Relaxed structures: VRuIr2O8

In VRuIr2O8, every Ru atom was replaced by Ti, Nb or Ta. Each began in the structure of VRuIr2O8, and the atoms and the lattice relaxed within its symmetry.

TiVIr2O8 (Immm), spin-polarized, relaxed in PBEsol:
{"group": "Immm", "cell": {"a": 6.057, "b": 6.38, "c": 6.398}, "sites": [["Ir", "4f", 0.25, 0, 0.5], ["O", "4i", 0, 0, 0.3007], ["O", "4j", 0, 0.5, 0.1969], ["O", "8n", 0.2426, 0.1923, 0], ["Ti", "2b", 0, 0.5, 0.5], ["V", "2a", 0, 0, 0]]}

NbVIr2O8 (Immm), spin-polarized, relaxed in r2SCAN:
{"group": "Immm", "cell": {"a": 6.181, "b": 6.449, "c": 6.498}, "sites": [["Ir", "4f", 0.2486, 0.5, 0], ["Nb", "2b", 0, 0.5, 0.5], ["O", "4g", 0, 0.2988, 0], ["O", "4h", 0, 0.1923, 0.5], ["O", "8m", 0.2497, 0.5, 0.3063], ["V", "2a", 0, 0, 0]]}

NbVIr2O8 (Immm), spin-polarized, relaxed in PBEsol:
{"group": "Immm", "cell": {"a": 6.125, "b": 6.442, "c": 6.478}, "sites": [["Ir", "4f", 0.2484, 0.5, 0], ["Nb", "2b", 0, 0.5, 0.5], ["O", "4g", 0, 0.2986, 0], ["O", "4h", 0, 0.1928, 0.5], ["O", "8m", 0.2463, 0, 0.1941], ["V", "2a", 0, 0, 0]]}

NbVIr2O8 (Immm), spin-polarized, relaxed in HSE06 (doubtful):
{"group": "Immm", "cell": {"a": 6.153, "b": 6.425, "c": 6.475}, "sites": [["Ir", "4f", 0.2487, 0.5, 0], ["Nb", "2b", 0, 0.5, 0.5], ["O", "4g", 0, 0.2976, 0], ["O", "4h", 0, 0.1934, 0.5], ["O", "8m", 0.2499, 0.5, 0.3074], ["V", "2a", 0, 0, 0]]}

TaVIr2O8 (Immm), spin-polarized, relaxed in PBEsol:
{"group": "Immm", "cell": {"a": 6.141, "b": 6.436, "c": 6.482}, "sites": [["Ir", "4f", 0.248, 0.5, 0], ["O", "4g", 0, 0.2989, 0], ["O", "4h", 0, 0.1931, 0.5], ["O", "8m", 0.2481, 0, 0.1937], ["Ta", "2b", 0, 0.5, 0.5], ["V", "2a", 0, 0, 0]]}

TaVIr2O8 (Immm), spin-polarized, relaxed in HSE06:
{"group": "Immm", "cell": {"a": 6.159, "b": 6.428, "c": 6.483}, "sites": [["Ir", "4f", 0.2484, 0.5, 0], ["O", "4g", 0, 0.2978, 0], ["O", "4h", 0, 0.1936, 0.5], ["O", "8m", 0.25, 0.5, 0.3074], ["Ta", "2b", 0, 0.5, 0.5], ["V", "2a", 0, 0, 0]]}
